Relaxed structures: ZnSnO3

Biaxial strain was applied to ZnSnO3 in the (0001) plane. Positive strain is tensile. Indices refer to the conventional cell of the ordered crystal (R3m). The atoms and the rest of the lattice relaxed, so that the only stress is the imposed one.

ZnSnO3 (R3m), relaxed in rev-vdW-DF2 (VASP):
{"group": "R3m", "cell": {"a": 3.415, "c": 17.957}, "sites": [["O", "3a", 0, 0, 0.0477], ["O", "3a", 0, 0, 0.5741], ["O", "3a", 0, 0, 0.812], ["Sn", "3a", 0, 0, 0.1796], ["Zn", "3a", 0, 0, 0.6896]]}

ZnSnO3 (R3m), relaxed in LDA (GPAW):
{"group": "R3m", "cell": {"a": 3.348, "c": 17.49}, "sites": [["O", "3a", 0, 0, 0.0474], ["O", "3a", 0, 0, 0.5744], ["O", "3a", 0, 0, 0.812], ["Sn", "3a", 0, 0, 0.1795], ["Zn", "3a", 0, 0, 0.6896]]}

ZnSnO3 (R3m), relaxed in r2SCAN+rVV10 (VASP):
{"group": "R3m", "cell": {"a": 3.385, "c": 17.717}, "sites": [["O", "3a", 0, 0, 0.1875], ["O", "3a", 0, 0, 0.4261], ["O", "3a", 0, 0, 0.952], ["Sn", "3a", 0, 0, 0.8207], ["Zn", "3a", 0, 0, 0.3105]]}

ZnSnO3 (R3m), -1.2% biaxial strain in the (0001) plane, relaxed in rev-vdW-DF2 (VASP):
{"group": "R3m", "cell": {"a": 3.374, "c": 18.356}, "sites": [["O", "3a", 0, 0, 0.1887], ["O", "3a", 0, 0, 0.4257], ["O", "3a", 0, 0, 0.954], ["Sn", "3a", 0, 0, 0.8184], ["Zn", "3a", 0, 0, 0.3102]]}

ZnSnO3 (R3m), -1.2% biaxial strain in the (0001) plane, relaxed in LDA (GPAW):
{"group": "R3m", "cell": {"a": 3.308, "c": 17.842}, "sites": [["O", "3a", 0, 0, 0.046], ["O", "3a", 0, 0, 0.5747], ["O", "3a", 0, 0, 0.8113], ["Sn", "3a", 0, 0, 0.1813], ["Zn", "3a", 0, 0, 0.6897]]}

ZnSnO3 (R3m), -1.2% biaxial strain in the (0001) plane, relaxed in r2SCAN+rVV10 (VASP):
{"group": "R3m", "cell": {"a": 3.345, "c": 18.053}, "sites": [["O", "3a", 0, 0, 0.0468], ["O", "3a", 0, 0, 0.5741], ["O", "3a", 0, 0, 0.8118], ["Sn", "3a", 0, 0, 0.1808], ["Zn", "3a", 0, 0, 0.6894]]}

ZnSnO3 (R3m), +1.2% biaxial strain in the (0001) plane, relaxed in rev-vdW-DF2 (VASP):
{"group": "R3m", "cell": {"a": 3.456, "c": 17.674}, "sites": [["O", "3a", 0, 0, 0.1874], ["O", "3a", 0, 0, 0.4262], ["O", "3a", 0, 0, 0.9517], ["Sn", "3a", 0, 0, 0.8215], ["Zn", "3a", 0, 0, 0.3103]]}

ZnSnO3 (R3m), +1.2% biaxial strain in the (0001) plane, relaxed in LDA (GPAW):
{"group": "R3m", "cell": {"a": 3.388, "c": 17.225}, "sites": [["O", "3a", 0, 0, 0.048], ["O", "3a", 0, 0, 0.5741], ["O", "3a", 0, 0, 0.8127], ["Sn", "3a", 0, 0, 0.1785], ["Zn", "3a", 0, 0, 0.6898]]}

ZnSnO3 (R3m), +1.2% biaxial strain in the (0001) plane, relaxed in r2SCAN+rVV10 (VASP):
{"group": "R3m", "cell": {"a": 3.426, "c": 17.453}, "sites": [["O", "3a", 0, 0, 0.0485], ["O", "3a", 0, 0, 0.5736], ["O", "3a", 0, 0, 0.8131], ["Sn", "3a", 0, 0, 0.1783], ["Zn", "3a", 0, 0, 0.6896]]}

ZnSnO3 (R3m), +2.4% biaxial strain in the (0001) plane, relaxed in rev-vdW-DF2 (VASP) (doubtful):
{"group": "R3m", "cell": {"a": 3.497, "c": 17.429}, "sites": [["O", "3a", 0, 0, 0.0486], ["O", "3a", 0, 0, 0.5735], ["O", "3a", 0, 0, 0.8132], ["Sn", "3a", 0, 0, 0.1777], ["Zn", "3a", 0, 0, 0.69]]}

ZnSnO3 (R3m), +2.4% biaxial strain in the (0001) plane, relaxed in LDA (GPAW):
{"group": "R3m", "cell": {"a": 3.428, "c": 16.993}, "sites": [["O", "3a", 0, 0, 0.0481], ["O", "3a", 0, 0, 0.5737], ["O", "3a", 0, 0, 0.8133], ["Sn", "3a", 0, 0, 0.1778], ["Zn", "3a", 0, 0, 0.6901]]}

ZnSnO3 (R3m), +2.4% biaxial strain in the (0001) plane, relaxed in r2SCAN+rVV10 (VASP):
{"group": "R3m", "cell": {"a": 3.467, "c": 17.224}, "sites": [["O", "3a", 0, 0, 0.0486], ["O", "3a", 0, 0, 0.5732], ["O", "3a", 0, 0, 0.8137], ["Sn", "3a", 0, 0, 0.1776], ["Zn", "3a", 0, 0, 0.6899]]}

ZnSnO3 (R3m), +2.4% biaxial strain in the (0001) plane, other dimensions held, relaxed in rev-vdW-DF2 (VASP):
{"group": "R3m", "cell": {"a": 3.497, "c": 17.957}, "sites": [["O", "3a", 0, 0, 0.0489], ["O", "3a", 0, 0, 0.5734], ["O", "3a", 0, 0, 0.8128], ["Sn", "3a", 0, 0, 0.178], ["Zn", "3a", 0, 0, 0.69]]}

ZnSnO3 (R3m), +2.4% biaxial strain in the (0001) plane, other dimensions held, relaxed in LDA (GPAW):
{"group": "R3m", "cell": {"a": 3.428, "c": 17.489}, "sites": [["O", "3a", 0, 0, 0.0486], ["O", "3a", 0, 0, 0.5737], ["O", "3a", 0, 0, 0.8128], ["Sn", "3a", 0, 0, 0.1779], ["Zn", "3a", 0, 0, 0.69]]}

ZnSnO3 (R3m), +2.4% biaxial strain in the (0001) plane, other dimensions held, relaxed in r2SCAN+rVV10 (VASP):
{"group": "R3m", "cell": {"a": 3.467, "c": 17.715}, "sites": [["O", "3a", 0, 0, 0.0491], ["O", "3a", 0, 0, 0.5732], ["O", "3a", 0, 0, 0.8133], ["Sn", "3a", 0, 0, 0.1776], ["Zn", "3a", 0, 0, 0.6899]]}
